Relaxed structures: Sn2SiGe3

One point defect at a time was put into Sn2SiGe3: Si vacancy (next to 4 Sn); Sn-on-Si antisite (next to 4 Sn); Sn vacancy (site 1 of 4). The perfect cell has 36 atoms. Its lattice was held, and the atoms relaxed.

Sn2SiGe3 (P3m1), relaxed in PBEsol (GPAW):
{"group": "P3m1", "cell": {"a": 4.178, "c": 20.687}, "sites": [["Ge", "1b", "1/3", "2/3", 0.3108], ["Ge", "1b", "1/3", "2/3", 0.5173], ["Ge", "1b", "1/3", "2/3", 0.8617], ["Ge", "1b", "1/3", "2/3", 0.9811], ["Ge", "1c", "2/3", "1/3", 0.0173], ["Ge", "1c", "2/3", "1/3", 0.1367], ["Si", "1c", "2/3", "1/3", 0.4839], ["Si", "1c", "2/3", "1/3", 0.6894], ["Sn", "1b", "1/3", "2/3", 0.1836], ["Sn", "1b", "1/3", "2/3", 0.6459], ["Sn", "1c", "2/3", "1/3", 0.3577], ["Sn", "1c", "2/3", "1/3", 0.8147]]}

A neutral Si vacancy (next to 4 Sn) in Sn2SiGe3 (P3m1), 36-atom cell, spin-polarized, relaxed in PBEsol (GPAW):
{"group": "P31m", "cell": {"a": 7.236, "c": 20.687}, "sites": [["Ge", "1a", 0, 0, 0.8618], ["Ge", "1a", 0, 0, 0.9822], ["Ge", "2b", "1/3", "2/3", 0.866], ["Ge", "2b", "1/3", "2/3", 0.9874], ["Ge", "3c", 0, 0.3158, 0.1439], ["Ge", "3c", 0, 0.3269, 0.4772], ["Ge", "3c", 0, 0.3278, 0.0228], ["Ge", "3c", 0, 0.3371, 0.6873], ["Si", "1a", 0, 0, 0.5157], ["Si", "2b", "1/3", "2/3", 0.3115], ["Si", "2b", "1/3", "2/3", 0.5088], ["Sn", "1a", 0, 0, 0.2141], ["Sn", "1a", 0, 0, 0.6427], ["Sn", "2b", "1/3", "2/3", 0.1865], ["Sn", "2b", "1/3", "2/3", 0.6372], ["Sn", "3c", 0, 0.2884, 0.3453], ["Sn", "3c", 0, 0.3366, 0.8162]]}

A neutral Sn-on-Si antisite (next to 4 Sn) in Sn2SiGe3 (P3m1), 36-atom cell, relaxed in PBEsol (GPAW):
{"group": "P31m", "cell": {"a": 7.236, "c": 20.687}, "sites": [["Ge", "1a", 0, 0, 0.8642], ["Ge", "1a", 0, 0, 0.9833], ["Ge", "2b", "1/3", "2/3", 0.8617], ["Ge", "2b", "1/3", "2/3", 0.9806], ["Ge", "3c", 0, 0.3311, 0.6897], ["Ge", "3c", 0, 0.336, 0.017], ["Ge", "3c", 0, 0.3369, 0.4852], ["Ge", "3c", 0, 0.3376, 0.136], ["Si", "1a", 0, 0, 0.5154], ["Si", "2b", "1/3", "2/3", 0.3101], ["Si", "2b", "1/3", "2/3", 0.5192], ["Sn", "1a", 0, 0, 0.1771], ["Sn", "1a", 0, 0, 0.3105], ["Sn", "1a", 0, 0, 0.6415], ["Sn", "2b", "1/3", "2/3", 0.1848], ["Sn", "2b", "1/3", "2/3", 0.6446], ["Sn", "3c", 0, 0.3314, 0.8164], ["Sn", "3c", 0, 0.3538, 0.3576]]}

A neutral Sn vacancy (site 1 of 4) in Sn2SiGe3 (P3m1), 36-atom cell, spin-polarized, relaxed in PBEsol (GPAW):
{"group": "P31m", "cell": {"a": 7.236, "c": 20.687}, "sites": [["Ge", "1a", 0, 0, 0.8621], ["Ge", "1a", 0, 0, 0.9826], ["Ge", "2b", "1/3", "2/3", 0.8708], ["Ge", "2b", "1/3", "2/3", 0.9938], ["Ge", "3c", 0, 0.2576, 0.1514], ["Ge", "3c", 0, 0.3221, 0.029], ["Ge", "3c", 0, 0.328, 0.4771], ["Ge", "3c", 0, 0.3368, 0.6888], ["Si", "1a", 0, 0, 0.2817], ["Si", "1a", 0, 0, 0.5143], ["Si", "2b", "1/3", "2/3", 0.3074], ["Si", "2b", "1/3", "2/3", 0.5094], ["Sn", "1a", 0, 0, 0.6427], ["Sn", "2b", "1/3", "2/3", 0.1813], ["Sn", "2b", "1/3", "2/3", 0.6383], ["Sn", "3c", 0, 0.3172, 0.345], ["Sn", "3c", 0, 0.3392, 0.8185]]}
